Relaxed structures: VPt12Au3

One point defect at a time was put into VPt12Au3: Pt vacancy (site 5 of 5); Au vacancy (site 2 of 2); O interstitial. The perfect cell has 32 atoms. Its lattice was held, and the atoms relaxed.

VPt12Au3 (P4/mmm), relaxed in r2SCAN:
{"group": "P4/mmm", "cell": {"a": 3.956, "c": 15.836}, "sites": [["Au", "1b", 0, 0, 0.5], ["Au", "2g", 0, 0, 0.2465], ["Pt", "1c", 0.5, 0.5, 0], ["Pt", "1d", 0.5, 0.5, 0.5], ["Pt", "2h", 0.5, 0.5, 0.2452], ["Pt", "4i", 0, 0.5, 0.1159], ["Pt", "4i", 0, 0.5, 0.3733], ["V", "1a", 0, 0, 0]]}

VPt12Au3 (P4/mmm), relaxed in PBEsol:
{"group": "P4/mmm", "cell": {"a": 3.928, "c": 15.761}, "sites": [["Au", "1b", 0, 0, 0.5], ["Au", "2g", 0, 0, 0.2467], ["Pt", "1c", 0.5, 0.5, 0], ["Pt", "1d", 0.5, 0.5, 0.5], ["Pt", "2h", 0.5, 0.5, 0.2456], ["Pt", "4i", 0, 0.5, 0.1165], ["Pt", "4i", 0, 0.5, 0.3734], ["V", "1a", 0, 0, 0]]}

A neutral Pt vacancy (site 5 of 5) in VPt12Au3 (P4/mmm), 32-atom cell, relaxed in r2SCAN:
31
Lattice="-3.9559 3.9559 0 -3.9559 -3.9559 0 3.9559 0 15.8357" pbc="T T T"
Pt -1.982 -1.978 0.02
V -3.956 0.003 0.015
V 0 -0.003 0.015
Pt -1.974 1.978 0.02
Pt -3.956 1.978 1.837
Pt -3.956 -1.978 1.873
Pt -5.934 0 1.875
Pt -1.978 0 1.875
Pt -1.892 -1.978 3.912
Pt -2.064 1.978 3.912
Au -3.956 -0.134 4.005
Au 0 0.134 4.005
Pt -5.934 0 5.912
Pt -1.978 0 5.912
Pt -3.956 1.978 5.904
Au -3.956 -0.104 7.824
Au 0 0.104 7.824
Pt -1.917 -1.978 7.874
Pt -2.039 1.978 7.874
Pt 0 -1.978 9.925
Pt -1.978 0 9.867
Pt 1.978 0 9.867
Pt 0 1.978 9.883
Pt -1.961 -1.978 11.942
Au -3.956 -0.018 11.917
Au 0 0.018 11.917
Pt -1.995 1.978 11.942
Pt 0 -1.978 14.008
Pt -1.978 0 14.016
Pt 1.978 0 14.016
Pt 0 1.978 13.997

A neutral Pt vacancy (site 5 of 5) in VPt12Au3 (P4/mmm), 32-atom cell, relaxed in PBEsol:
31
Lattice="-3.9284 3.9284 0 -3.9284 -3.9284 0 3.9284 0 15.7607" pbc="T T T"
Pt -1.967 -1.964 0.02
V -3.928 0.005 0.016
Pt -1.961 1.964 0.02
V -3.928 3.924 0.016
Pt -3.928 1.964 1.841
Pt -3.928 -1.964 1.872
Pt -5.893 0 1.875
Pt -1.964 0 1.875
Pt -1.891 -1.964 3.901
Pt -2.037 1.964 3.901
Au -3.928 -0.116 3.981
Au 0 0.116 3.981
Pt -5.893 0 5.885
Pt -1.964 0 5.885
Pt -3.928 1.964 5.881
Pt -1.911 -1.964 7.839
Au -3.928 -0.094 7.793
Au 0 0.094 7.793
Pt -2.017 1.964 7.839
Pt -1.964 0 9.823
Pt 1.964 0 9.823
Pt 0 1.964 9.836
Pt 0 -1.964 9.871
Pt -1.95 -1.964 11.878
Au -3.928 -0.014 11.857
Au 0 0.014 11.857
Pt -1.978 1.964 11.878
Pt 0 -1.964 13.932
Pt -1.964 0 13.938
Pt 1.964 0 13.938
Pt 0 1.964 13.921

A neutral Au vacancy (site 2 of 2) in VPt12Au3 (P4/mmm), 32-atom cell, spin-polarized, relaxed in r2SCAN:
{"group": "I4mm", "cell": {"a": 5.595, "c": 31.671}, "sites": [["Au", "2a", 0, 0, 0.2488], ["Au", "2a", 0, 0, 0.3764], ["Au", "2a", 0, 0, 0.6239], ["Au", "2a", 0, 0, 0.7479], ["Au", "2a", 0, 0, 0.8765], ["Pt", "4b", 0, 0.5, 0.0019], ["Pt", "4b", 0, 0.5, 0.1229], ["Pt", "4b", 0, 0.5, 0.2478], ["Pt", "4b", 0, 0.5, 0.3772], ["Pt", "8c", 0.2437, 0.2437, 0.1839], ["Pt", "8c", 0.2458, 0.2458, 0.0613], ["Pt", "8c", 0.2498, 0.2498, 0.8123], ["Pt", "8c", 0.25, 0.25, 0.4425], ["V", "2a", 0, 0, 0.002], ["V", "2a", 0, 0, 0.5016]]}

A neutral Au vacancy (site 2 of 2) in VPt12Au3 (P4/mmm), 32-atom cell, spin-polarized, relaxed in PBEsol:
{"group": "I4mm", "cell": {"a": 5.556, "c": 31.521}, "sites": [["Au", "2a", 0, 0, 0.2487], ["Au", "2a", 0, 0, 0.3766], ["Au", "2a", 0, 0, 0.6237], ["Au", "2a", 0, 0, 0.748], ["Au", "2a", 0, 0, 0.8769], ["Pt", "4b", 0, 0.5, 0.0016], ["Pt", "4b", 0, 0.5, 0.1228], ["Pt", "4b", 0, 0.5, 0.248], ["Pt", "4b", 0, 0.5, 0.3773], ["Pt", "8c", 0.2443, 0.2443, 0.1839], ["Pt", "8c", 0.2464, 0.2464, 0.0607], ["Pt", "8c", 0.2497, 0.2497, 0.4429], ["Pt", "8c", 0.2499, 0.2499, 0.8124], ["V", "2a", 0, 0, 0.0023], ["V", "2a", 0, 0, 0.5013]]}

A neutral O interstitial in VPt12Au3 (P4/mmm), 32-atom cell, relaxed in r2SCAN:
33
Lattice="-3.9559 3.9559 0 -3.9559 -3.9559 0 3.9559 0 15.8357" pbc="T T T"
Pt -5.934 0 1.609
Pt -3.956 -1.978 1.707
Pt -1.978 0 1.745
Pt -3.956 1.978 1.707
Pt -1.978 -2.026 3.631
Pt -1.978 2.026 3.631
Au -3.705 0 3.895
Au -0.251 0 3.895
O -5.934 0 4.346
Pt -3.956 -1.978 5.928
Pt -3.956 1.978 5.928
Pt -1.978 0 6.047
Pt -5.934 0 6.277
Pt -1.978 -1.982 8.045
Au -3.899 0 8.022
Au -0.057 0 8.022
Pt -1.978 1.982 8.045
Pt 0 -1.978 9.989
Pt -1.978 0 9.992
Pt 1.978 0 9.971
Pt 0 1.978 9.989
Pt -1.978 -1.995 11.947
Au -3.941 0 11.944
Au -0.015 0 11.944
Pt -1.978 1.995 11.947
Pt 0 -1.978 13.942
Pt 1.978 0 13.925
Pt 0 1.978 13.942
Pt -1.978 0 13.968
Pt 1.978 -1.932 15.742
V 0.036 0 15.729
V 3.92 0 15.729
Pt 1.978 1.932 15.742

A neutral O interstitial in VPt12Au3 (P4/mmm), 32-atom cell, relaxed in PBEsol:
33
Lattice="-3.9284 3.9284 0 -3.9284 -3.9284 0 3.9284 0 15.7607" pbc="T T T"
Pt -3.928 -1.964 1.724
Pt -5.893 0 1.651
Pt -1.964 0 1.724
Pt -3.928 1.964 1.724
Pt -1.964 -1.973 3.675
Pt -1.964 1.973 3.675
Au -3.723 0 3.84
Au -0.206 0 3.84
O -5.893 0 4.332
Pt -3.928 -1.964 5.884
Pt -3.928 1.964 5.884
Pt -1.964 0 5.98
Pt -5.893 0 6.253
Pt -1.964 -1.96 7.992
Au -3.869 0 7.974
Au -0.06 0 7.974
Pt -1.964 1.96 7.992
Pt 0 -1.964 9.933
Pt -1.964 0 9.941
Pt 1.964 0 9.913
Pt 0 1.964 9.933
Pt -1.964 -1.975 11.888
Au -3.923 0 11.88
Au -0.005 0 11.88
Pt -1.964 1.975 11.888
Pt 0 -1.964 13.871
Pt -1.964 0 13.884
Pt 1.964 0 13.867
Pt 0 1.964 13.871
Pt 1.964 -1.941 15.674
V -3.95 0 15.668
V 0.022 0 15.668
Pt 1.964 1.941 15.674
